Relaxed structures: ThFe2Ge2

Films of ThFe2Ge2 with (101) faces were cut to different thicknesses. Each has the bulk's composition, and bare surfaces. The in-plane lattice was held at the bulk's, and all atoms relaxed.

The (101) surface of ThFe2Ge2 (I4/mmm), 3.8 Å film, spin-polarized, relaxed in r2SCAN:
5
Lattice="4.1143 0 0 -2.0571 5.2976 0 0 0 15.7361" pbc="T T F"
Ge 2.057 0.176 6.35
Fe 0 1.167 7.09
Th 2.057 3.717 7.868
Fe 2.057 0.97 8.647
Ge 0 1.961 9.387

The (101) surface of ThFe2Ge2 (I4/mmm), 3.8 Å film, spin-polarized, relaxed in PBEsol:
5
Lattice="4.0741 0 0 -2.0371 5.2776 0 0 0 15.7361" pbc="T T F"
Ge 2.037 0.469 6.303
Fe 0 0.699 7.237
Th 2.037 3.703 7.868
Fe 2.037 1.429 8.499
Ge 0 1.66 9.433

The (101) surface of ThFe2Ge2 (I4/mmm), 7.5 Å film, relaxed in r2SCAN (doubtful: the cells may be in different spin or electronic states, so their differences needn't come from the stated change):
10
Lattice="4.1143 0 0 -2.0571 5.2976 0 0 0 19.495" pbc="T T F"
Ge 2.057 0.636 6.355
Fe 0 0.822 7.251
Th 2.057 3.628 7.806
Fe 2.057 0.777 8.764
Ge 0 1.694 9.409
Ge 0 4.16 10.086
Fe 2.057 5.077 10.731
Th 2.057 2.226 11.689
Fe 0 5.032 12.244
Ge 2.057 5.218 13.14

The (101) surface of ThFe2Ge2 (I4/mmm), 7.5 Å film, relaxed in PBEsol:
10
Lattice="4.0741 0 0 -2.0371 5.2776 0 0 0 19.495" pbc="T T F"
Ge 2.037 0.599 6.358
Fe 0 0.812 7.295
Th 2.037 3.567 7.813
Fe 2.037 0.775 8.761
Ge 0 1.699 9.44
Ge 0 4.132 10.055
Fe 2.037 5.057 10.734
Th 2.037 2.265 11.682
Fe 0 5.02 12.2
Ge 2.037 5.233 13.137

The (101) surface of ThFe2Ge2 (I4/mmm), 11.3 Å film, spin-polarized, relaxed in r2SCAN:
15
Lattice="4.1143 0 0 -2.0571 5.2976 0 0 0 23.2539" pbc="T T F"
Ge 0 5.293 6.132
Fe 0 0.918 6.947
Th 2.057 3.472 7.643
Fe 2.057 0.61 8.467
Ge 0 1.606 9.287
Ge 0 4.019 9.995
Fe 2.057 5.015 10.872
Th 2.057 2.137 11.627
Fe 0 4.556 12.382
Ge 0 0.255 13.258
Ge 0 2.668 13.967
Fe 2.057 3.663 14.787
Th 2.057 0.801 15.611
Fe 0 3.356 16.307
Ge 2.057 4.278 17.122

The (101) surface of ThFe2Ge2 (I4/mmm), 11.3 Å film, spin-polarized, relaxed in PBEsol:
15
Lattice="4.0741 0 0 -2.0371 5.2776 0 0 0 23.2539" pbc="T T F"
Ge 2.037 0.181 6.355
Fe 0 0.959 7.182
Th 2.037 3.572 7.8
Fe 2.037 0.679 8.713
Ge 0 1.724 9.353
Ge 0 4.142 10.219
Fe 2.037 5.143 10.709
Th 2.037 2.129 11.627
Fe 0 4.392 12.545
Ge 0 0.116 13.035
Ge 0 2.533 13.901
Fe 2.037 3.579 14.541
Th 2.037 0.685 15.454
Fe 0 3.299 16.071
Ge 2.037 4.077 16.899
